Crystal record: Cu2Co8Ni (C2/m)

Cu2Co8Ni was derived from Rh2Co8Ni (C2/m) by replacing Rh by Pd, then replacing Pd by Cu.

How was it computed?
The geometry is from r2SCAN (500 eV cutoff) under symmetry constraints. Single-point runs followed with the hybrid HSE03. Values from PBEsol follow a separate relaxation.

Computing times, on virtual CPUs of a shared AMD EPYC server
Method | k-points | One run
r2SCAN | 9×6×9 | 2.2 min on 4 CPUs
PBEsol | 9×6×9 | 2.4 min on 2 CPUs
r2SCAN (second run) | 9×6×9 | 2.3 min on 2 CPUs
HSE03 | 9×6×9 | 3.2 min on 16 CPUs
HSE06 | 9×6×9 | 3.7 min on 16 CPUs
PBEsol+DMFT (w2dynamics) | 10×6×10 | not given
One run is the wall time to compute the 11-atom cell from scratch, at fixed geometry with those k-points, plus any analysis of its bands, orbitals and charges, which differs between methods. DMFT's k-points and times are for primitive cells, which can have fewer atoms, and one run covers its bands and all the iterations of its loop.

r2SCAN tends to overstate a metal's moments. HSE03 tends to make a metal's bands too wide and its moments too large, so a GGA is often nearer to measurement. HSE03 is the screened hybrid HSE with about the range that was first printed for it, which is shorter than HSE06's. The density of states is a broadened average over interpolated bands, and can be 20% or more from the value at the Fermi level itself. Bulk Cu2Co8Ni was computed with parallel spins. At its relaxed geometry under PBEsol, the lower of two antiparallel starts ends about 55 meV per magnetic atom higher, and no other order was tried.

Where are the atoms?
The crystal is monoclinic (C2/m). Its primitive cell in fractional coordinates:
a, b, c = 3.551, 5.486, 6.595 Å; α, β, γ = 103.68°, 105.62°, 90°
Co 0.0876 0.4539 0.1752
Co 0.9124 0.5461 0.8248
Co 0.1797 0.9087 0.3594
Co 0.8203 0.0913 0.6406
Co 0.3641 0.83 0.7282
Co 0.6359 0.17 0.2718
Co 0.458 0.271 0.9159
Co 0.542 0.729 0.0841
Ni 0 0 0
Cu 0.2739 0.3663 0.5478
Cu 0.7261 0.6337 0.4522

What does the calculation predict?
Method | Formation energy (eV/atom) | Spin moment per atom (μB) | Volume per atom (Å³) | Density of states within 0.4 eV of E_F (states/eV per atom)
r2SCAN | 0.045 | 1.40 | 10.90 | 0.75
HSE03 | n/a | 1.47 | n/a | 0.37
PBEsol | 0.069 | 1.22 | 10.57 | 1.01

It has no band gap in r2SCAN, and the states at the Fermi level are mainly Co d. It has none in HSE03 either. Dynamical mean-field theory (PBEsol+DMFT in w2dynamics; U = 7.3 eV and J = 0.88 eV on Co d; U = 8.5 eV and J = 0.93 eV on Ni d) describes the paramagnet at 600 K. Such results depend on U and J. The paramagnet is a metal whose quasiparticles are damped, so its mass enhancement is rough. It has a mass enhancement of 2.7 and unscreened d moments of up to 1.0 μB.

What is known of its stability?
At 0 K, the machine-learned potential PET-OMat-S finds no imaginary vibration in a supercell of 22 atoms. In r2SCAN it is unstable against its elements.